Relaxed structures: YSe

A uniaxial stress strained YSe along [001]. Positive strain is tensile. The atoms and the rest of the lattice relaxed, so that the only stress is the imposed one.

YSe (Fm-3m), relaxed in SOGGA (VASP):
{"group": "Fm-3m", "cell": {"a": 5.671}, "sites": [["Se", "4b", 0, 0, 0.5], ["Y", "4a", 0, 0, 0]]}

YSe (Fm-3m), relaxed in M06-SX (VASP):
{"group": "Fm-3m", "cell": {"a": 5.753}, "sites": [["Se", "4b", 0, 0, 0.5], ["Y", "4a", 0, 0, 0]]}

YSe (Fm-3m), -1.6% uniaxial strain along [001], relaxed in r2SCAN (our DFT code):
{"group": "I4/mmm", "cell": {"a": 4.081, "c": 5.668}, "sites": [["Se", "2b", 0, 0, 0.5], ["Y", "2a", 0, 0, 0]]}

YSe (Fm-3m), -1.6% uniaxial strain along [001], relaxed in PBEsol (GPAW):
{"group": "I4/mmm", "cell": {"a": 4.026, "c": 5.593}, "sites": [["Se", "2b", 0, 0, 0.5], ["Y", "2a", 0, 0, 0]]}

YSe (Fm-3m), -1.6% uniaxial strain along [001], relaxed in LDA (VASP):
{"group": "I4/mmm", "cell": {"a": 4.001, "c": 5.559}, "sites": [["Se", "2b", 0, 0, 0.5], ["Y", "2a", 0, 0, 0]]}

YSe (Fm-3m), -1.6% uniaxial strain along [001], relaxed in SOGGA (VASP):
{"group": "I4/mmm", "cell": {"a": 4.016, "c": 5.58}, "sites": [["Se", "2b", 0, 0, 0.5], ["Y", "2a", 0, 0, 0]]}

YSe (Fm-3m), -1.6% uniaxial strain along [001], relaxed in LAK (VASP):
{"group": "I4/mmm", "cell": {"a": 4.131, "c": 5.737}, "sites": [["Se", "2b", 0, 0, 0.5], ["Y", "2a", 0, 0, 0]]}

YSe (Fm-3m), -1.6% uniaxial strain along [001], relaxed in HSE06 (our DFT code):
{"group": "I4/mmm", "cell": {"a": 4.064, "c": 5.646}, "sites": [["Se", "2b", 0, 0, 0.5], ["Y", "2a", 0, 0, 0]]}

YSe (Fm-3m), -1.6% uniaxial strain along [001], relaxed in M06-SX (VASP):
{"group": "I4/mmm", "cell": {"a": 4.075, "c": 5.661}, "sites": [["Se", "2b", 0, 0, 0.5], ["Y", "2a", 0, 0, 0]]}

YSe (Fm-3m), -0.8% uniaxial strain along [001], relaxed in r2SCAN (our DFT code):
{"group": "I4/mmm", "cell": {"a": 4.077, "c": 5.714}, "sites": [["Se", "2b", 0, 0, 0.5], ["Y", "2a", 0, 0, 0]]}

YSe (Fm-3m), -0.8% uniaxial strain along [001], relaxed in PBEsol (GPAW):
{"group": "I4/mmm", "cell": {"a": 4.023, "c": 5.639}, "sites": [["Se", "2b", 0, 0, 0.5], ["Y", "2a", 0, 0, 0]]}

YSe (Fm-3m), -0.8% uniaxial strain along [001], relaxed in LDA (VASP):
{"group": "I4/mmm", "cell": {"a": 3.998, "c": 5.604}, "sites": [["Se", "2b", 0, 0, 0.5], ["Y", "2a", 0, 0, 0]]}

YSe (Fm-3m), -0.8% uniaxial strain along [001], relaxed in SOGGA (VASP):
{"group": "I4/mmm", "cell": {"a": 4.013, "c": 5.625}, "sites": [["Se", "2b", 0, 0, 0.5], ["Y", "2a", 0, 0, 0]]}

YSe (Fm-3m), -0.8% uniaxial strain along [001], relaxed in LAK (VASP):
{"group": "I4/mmm", "cell": {"a": 4.127, "c": 5.783}, "sites": [["Se", "2b", 0, 0, 0.5], ["Y", "2a", 0, 0, 0]]}

YSe (Fm-3m), -0.8% uniaxial strain along [001], relaxed in HSE06 (our DFT code):
{"group": "I4/mmm", "cell": {"a": 4.061, "c": 5.692}, "sites": [["Se", "2b", 0, 0, 0.5], ["Y", "2a", 0, 0, 0]]}

YSe (Fm-3m), -0.8% uniaxial strain along [001], relaxed in M06-SX (VASP):
{"group": "I4/mmm", "cell": {"a": 4.072, "c": 5.707}, "sites": [["Se", "2b", 0, 0, 0.5], ["Y", "2a", 0, 0, 0]]}

YSe (Fm-3m), +0.8% uniaxial strain along [001], relaxed in r2SCAN (our DFT code):
{"group": "I4/mmm", "cell": {"a": 4.069, "c": 5.806}, "sites": [["Se", "2b", 0, 0, 0.5], ["Y", "2a", 0, 0, 0]]}

YSe (Fm-3m), +0.8% uniaxial strain along [001], relaxed in PBEsol (GPAW):
{"group": "I4/mmm", "cell": {"a": 4.016, "c": 5.73}, "sites": [["Se", "2b", 0, 0, 0.5], ["Y", "2a", 0, 0, 0]]}

YSe (Fm-3m), +0.8% uniaxial strain along [001], relaxed in LDA (VASP):
{"group": "I4/mmm", "cell": {"a": 3.991, "c": 5.694}, "sites": [["Se", "2b", 0, 0, 0.5], ["Y", "2a", 0, 0, 0]]}

YSe (Fm-3m), +0.8% uniaxial strain along [001], relaxed in SOGGA (VASP):
{"group": "I4/mmm", "cell": {"a": 4.007, "c": 5.716}, "sites": [["Se", "2b", 0, 0, 0.5], ["Y", "2a", 0, 0, 0]]}

YSe (Fm-3m), +0.8% uniaxial strain along [001], relaxed in LAK (VASP):
{"group": "I4/mmm", "cell": {"a": 4.119, "c": 5.877}, "sites": [["Se", "2b", 0, 0, 0.5], ["Y", "2a", 0, 0, 0]]}

YSe (Fm-3m), +0.8% uniaxial strain along [001], relaxed in HSE06 (our DFT code):
{"group": "I4/mmm", "cell": {"a": 4.053, "c": 5.784}, "sites": [["Se", "2b", 0, 0, 0.5], ["Y", "2a", 0, 0, 0]]}

YSe (Fm-3m), +0.8% uniaxial strain along [001], relaxed in M06-SX (VASP):
{"group": "I4/mmm", "cell": {"a": 4.064, "c": 5.799}, "sites": [["Se", "2b", 0, 0, 0.5], ["Y", "2a", 0, 0, 0]]}

YSe (Fm-3m), +1.6% uniaxial strain along [001], relaxed in r2SCAN (our DFT code):
{"group": "I4/mmm", "cell": {"a": 4.066, "c": 5.852}, "sites": [["Se", "2b", 0, 0, 0.5], ["Y", "2a", 0, 0, 0]]}

YSe (Fm-3m), +1.6% uniaxial strain along [001], relaxed in PBEsol (GPAW):
{"group": "I4/mmm", "cell": {"a": 4.013, "c": 5.775}, "sites": [["Se", "2b", 0, 0, 0.5], ["Y", "2a", 0, 0, 0]]}

YSe (Fm-3m), +1.6% uniaxial strain along [001], relaxed in LDA (VASP):
{"group": "I4/mmm", "cell": {"a": 3.989, "c": 5.74}, "sites": [["Se", "2b", 0, 0, 0.5], ["Y", "2a", 0, 0, 0]]}

YSe (Fm-3m), +1.6% uniaxial strain along [001], relaxed in SOGGA (VASP):
{"group": "I4/mmm", "cell": {"a": 4.004, "c": 5.761}, "sites": [["Se", "2b", 0, 0, 0.5], ["Y", "2a", 0, 0, 0]]}

YSe (Fm-3m), +1.6% uniaxial strain along [001], relaxed in LAK (VASP):
{"group": "I4/mmm", "cell": {"a": 4.115, "c": 5.923}, "sites": [["Se", "2b", 0, 0, 0.5], ["Y", "2a", 0, 0, 0]]}

YSe (Fm-3m), +1.6% uniaxial strain along [001], relaxed in HSE06 (our DFT code):
{"group": "I4/mmm", "cell": {"a": 4.05, "c": 5.83}, "sites": [["Se", "2b", 0, 0, 0.5], ["Y", "2a", 0, 0, 0]]}

YSe (Fm-3m), +1.6% uniaxial strain along [001], relaxed in M06-SX (VASP):
{"group": "I4/mmm", "cell": {"a": 4.062, "c": 5.845}, "sites": [["Se", "2b", 0, 0, 0.5], ["Y", "2a", 0, 0, 0]]}

YSe (Fm-3m), +1.6% uniaxial strain along [001], other dimensions held, relaxed in r2SCAN (our DFT code):
{"group": "I4/mmm", "cell": {"a": 4.073, "c": 5.852}, "sites": [["Se", "2b", 0, 0, 0.5], ["Y", "2a", 0, 0, 0]]}

YSe (Fm-3m), +1.6% uniaxial strain along [001], other dimensions held, relaxed in PBEsol (GPAW):
{"group": "I4/mmm", "cell": {"a": 4.019, "c": 5.775}, "sites": [["Se", "2b", 0, 0, 0.5], ["Y", "2a", 0, 0, 0]]}

YSe (Fm-3m), +1.6% uniaxial strain along [001], other dimensions held, relaxed in LDA (VASP):
{"group": "I4/mmm", "cell": {"a": 3.995, "c": 5.74}, "sites": [["Se", "2b", 0, 0, 0.5], ["Y", "2a", 0, 0, 0]]}

YSe (Fm-3m), +1.6% uniaxial strain along [001], other dimensions held, relaxed in SOGGA (VASP):
{"group": "I4/mmm", "cell": {"a": 4.01, "c": 5.761}, "sites": [["Se", "2b", 0, 0, 0.5], ["Y", "2a", 0, 0, 0]]}

YSe (Fm-3m), +1.6% uniaxial strain along [001], other dimensions held, relaxed in LAK (VASP):
{"group": "I4/mmm", "cell": {"a": 4.122, "c": 5.923}, "sites": [["Se", "2b", 0, 0, 0.5], ["Y", "2a", 0, 0, 0]]}

YSe (Fm-3m), +1.6% uniaxial strain along [001], other dimensions held, relaxed in HSE06 (our DFT code):
{"group": "I4/mmm", "cell": {"a": 4.057, "c": 5.83}, "sites": [["Se", "2b", 0, 0, 0.5], ["Y", "2a", 0, 0, 0]]}

YSe (Fm-3m), +1.6% uniaxial strain along [001], other dimensions held, relaxed in M06-SX (VASP):
{"group": "I4/mmm", "cell": {"a": 4.068, "c": 5.845}, "sites": [["Se", "2b", 0, 0, 0.5], ["Y", "2a", 0, 0, 0]]}
